Monoclinic Ta4Pt4Si3Ge from first principles

Ta4Pt4Si3Ge was derived from VPtGe (P21/m) by replacing V by Ta, then replacing 75% of the Ge by Si in an ordered pattern.

Structure relaxed by r2SCAN in our DFT code. Relaxed separately: the machine-learned potential MACE-MPA-0 and SOGGA (VASP).

Computing times, on virtual CPUs of a shared AMD EPYC server
Method | k-points | One run
r2SCAN (our DFT code) | 6×6×5 | 2.6 min on 1 CPU
SOGGA (VASP) | 6×6×5 | not given
r2SCAN+SOC (our DFT code) | 6×6×5 | 3.1 min on 2 CPUs
MACE-MPA-0 | n/a | under 1 s on 1 CPU
One run is the wall time to compute the 12-atom cell from scratch, at fixed geometry with those k-points, plus any analysis of its bands, orbitals and charges, which differs between methods.

SOGGA is a GGA for solids, which keeps the gradient expansion to second order. The density of states is a broadened average over interpolated bands, and can be 20% or more from the value at the Fermi level itself.

The crystal is monoclinic (Cm). Its primitive cell in extended XYZ format, in Å:
12
Lattice="-4.1862 3.5055 0.0379 -4.1862 -3.5055 0.0379 2.9258 0 6.3544" pbc="T T T"
Ta -3.777 -0.885 3.181
Ta -3.777 2.637 3.181
Ta -5.847 0.876 3.259
Ta -1.657 0.876 3.244
Si -1.718 -0.862 1.161
Si -5.904 -0.891 1.198
Si 0.475 0.876 5.231
Ge -3.761 0.876 5.262
Pt -1.858 -0.892 5.436
Pt -1.858 2.645 5.436
Pt -3.613 -2.629 1.042
Pt -3.573 0.876 0.988

Property | r2SCAN | MACE-MPA-0 | SOGGA
Formation energy (eV/atom) | −0.503 | −0.459 | −0.574
Volume per atom (Å³) | 15.61 | 15.97 | 15.22
Bulk modulus (GPa) | 205 | 161 | n/a
Density of states within 0.4 eV of E_F (states/eV per atom) | 0.31 | n/a | 0.32
Shear modulus (GPa) | 86 | 49 | n/a
Debye temperature from elasticity (K) | 322 | 245 | n/a

It has no band gap in r2SCAN.

At 0 K, PBEsol in our DFT code finds no imaginary vibration at the zone centre. Its r2SCAN energy of mixing from TaPtGe and TaPtSi in the P21/m structure is +5 meV/atom.